Relaxed structures: NaAsF6

In NaAsF6, one Na atom in 4 was replaced by Li or K. All runs used one cell of 32 atoms, in which the atoms and the lattice relaxed.

Li substituting for Na in NaAsF6 (R-3), 1 in 4, relaxed in PBEsol (Quantum ESPRESSO):
{"group": "R-3", "cell": {"a": 10.619, "c": 14.003}, "sites": [["As", "3a", 0, 0, 0], ["As", "9e", 0, 0.5, 0], ["F", "18f", 0.0063, 0.8673, 0.9269], ["F", "18f", 0.0103, 0.3116, 0.274], ["F", "18f", 0.0338, 0.8255, 0.2537], ["F", "18f", 0.055, 0.1877, 0.4118], ["Li", "3b", 0, 0, 0.5], ["Na", "9d", 0, 0.5, 0.5]]}

K substituting for Na in NaAsF6 (R-3), 1 in 4, relaxed in PBEsol (Quantum ESPRESSO):
{"group": "R-3", "cell": {"a": 10.858, "c": 14.553}, "sites": [["As", "3a", 0, 0, 0], ["As", "9e", 0, 0.5, 0], ["F", "18f", 0.0007, 0.6172, 0.0855], ["F", "18f", 0.0194, 0.8153, 0.2692], ["F", "18f", 0.0194, 0.1974, 0.3922], ["F", "18f", 0.0256, 0.8815, 0.9298], ["K", "3b", 0, 0, 0.5], ["Na", "9d", 0, 0.5, 0.5]]}
